Tetragonal CaSrGe2O6 from first principles

CaSrGe2O6 was built from BaSrSn2O6 (Amm2; itself made from BaTiO3 by substitution) by relaxing it anew from a structure of space group Amm2, then replacing Sn by Ge, then replacing Ba by Ca.

The DFT code relaxed the cell in PBE, with the DFT code's soft PAW datasets, plane waves to 420 eV, Gaussian smearing of 0.1 eV. That geometry also served for the hybrid HSE03. A copy was also relaxed with the machine-learned potential SevenNet-0.

Computing times, on virtual CPUs of a shared Intel Xeon (Granite Rapids) server
Method | k-points | One run
PBE | 4×8×8 | 13 s on 1 CPU
HSE03 | 2×5×5 | 2.3 min on 1 CPU
SevenNet-0 | n/a | under 1 s on 1 CPU
One run is the wall time to compute the 10-atom cell from scratch, at fixed geometry with those k-points, plus any analysis of its bands, orbitals and charges, which differs between methods.

A machine-learned potential finds that this structure, once disturbed, distorts and gains at least 17 meV per atom.

The crystal is tetragonal (P4/mmm). Its primitive cell in fractional coordinates:
a, b, c = 7.633, 3.819, 3.819 Å; α, β, γ = 90°, 90°, 90°
O 0.2433 0.996 0.496
O 0.2433 0.496 0.996
O 0 0.496 0.496
O 0.7567 0.996 0.496
O 0.7567 0.496 0.996
O 0.5 0.496 0.496
Sr 0.5 0.996 0.996
Ge 0.2465 0.496 0.496
Ge 0.7535 0.496 0.496
Ca 0 0.996 0.996

Property | Method and value
Band gap (eV) | PBE gives 0.16, HSE03 gives 1.60
Formation energy (eV/atom) | PBE gives −2.149, SevenNet-0 gives −2.222
Volume per atom (Å³) | PBE gives 11.13, SevenNet-0 gives 11.19
Bulk modulus (GPa) | PBE gives 161, SevenNet-0 gives 167
Shear modulus (GPa) | PBE gives 115, SevenNet-0 gives 108
Highest TO phonon at Γ (cm⁻¹) | PBE gives 731, SevenNet-0 gives 695

At 0 K, PBE finds no imaginary vibration at the zone centre, though SevenNet-0 finds it unstable, with imaginary vibration in a supercell of 40 atoms (down to 163i cm⁻¹).